Relaxed structures: YFeC2

Superlattices of YFeC2 and LaFeC2 were built with (001) interfaces. Each has n planes of Y and then n of La, and n was varied. Each stands free: its atoms and lattice relaxed, so the two kinds of layer share one in-plane lattice. The two pure crystals are given unstrained, in the same structure.

YFeC2 (Cc), relaxed in PBEsol:
{"group": "Cc", "cell": {"a": 5.131, "b": 5.141, "c": 7.232, "beta": 100.28}, "sites": [["C", "4a", 0.0157, 0.4287, 0.5677], ["C", "4a", 0.1759, 0.3127, 0.7272], ["Fe", "4a", 0.4452, 0.0658, 0.805], ["Y", "4a", 0.4983, 0.433, 0.5055]]}

LaYFe2C4 (P1), 1 + 1 superlattice, spin-polarized, relaxed in r2SCAN (doubtful):
8
Lattice="3.8288 0.0122 0.0107 0.0054 3.7732 0.0518 0.987 1.0543 7.2977" pbc="T T T"
La 0.324 3.512 0.108
C 2.199 1.605 0.556
C 2.21 0.79 1.698
Fe 2.189 2.636 2.292
Y 4.099 0.87 3.696
C 2.082 2.684 4.177
C 1.23 2.709 5.281
Fe 3.136 2.696 5.855

LaYFe2C4 (P1), 2 + 2 superlattice, spin-polarized, relaxed in PBEsol (doubtful):
16
Lattice="0.0041 -3.7423 -0.0152 -3.736 -0.0025 -0.0153 1.7914 1.7977 -14.3046" pbc="T T T"
C 0.188 -0.349 -13.836
C 0.18 -1.174 -12.706
Fe 0.166 0.693 -12.118
La -1.718 -1.155 -10.675
C 0.138 0.716 -10.185
C -0.69 0.705 -9.033
Fe -2.568 0.686 -8.51
Y -0.672 -1.203 -7.099
C -2.55 0.617 -6.657
C -2.558 -0.253 -5.531
Fe -2.566 -2.108 -5.017
Y -0.723 -0.239 -3.597
C -2.631 -2.109 -3.153
C 0.225 -2.122 -2.037
Fe -1.621 -2.136 -1.482
La -3.475 -0.276 -0.027

LaYFe2C4 (P1), 2 + 2 superlattice, spin-polarized, relaxed in r2SCAN (doubtful):
16
Lattice="-0.0049 -3.7982 -0.0301 -3.8003 -0.0115 -0.0319 1.764 1.7726 -14.5448" pbc="T T T"
La -1.749 1.519 -14.573
C 0.111 -0.399 -14.076
C 0.119 -1.222 -12.952
Fe 0.098 0.636 -12.354
La -1.8 -1.192 -10.854
C 0.076 0.676 -10.355
C -0.733 0.677 -9.207
Fe -2.675 0.64 -8.663
Y -0.664 -1.258 -7.212
C -2.621 0.532 -6.78
C -2.597 -0.311 -5.655
Fe -2.618 -2.225 -5.119
Y -0.725 -0.203 -3.665
C -2.727 -2.17 -3.228
C 0.217 -2.124 -2.098
Fe -1.694 -2.145 -1.539

LaFeC2 (Cc), spin-polarized, relaxed in PBEsol:
{"group": "Cc", "cell": {"a": 5.428, "b": 5.42, "c": 7.368, "beta": 102.1}, "sites": [["C", "4a", 0.0203, 0.424, 0.5703], ["C", "4a", 0.172, 0.3166, 0.7274], ["Fe", "4a", 0.4451, 0.0672, 0.8046], ["La", "4a", 0.4977, 0.4253, 0.5029]]}
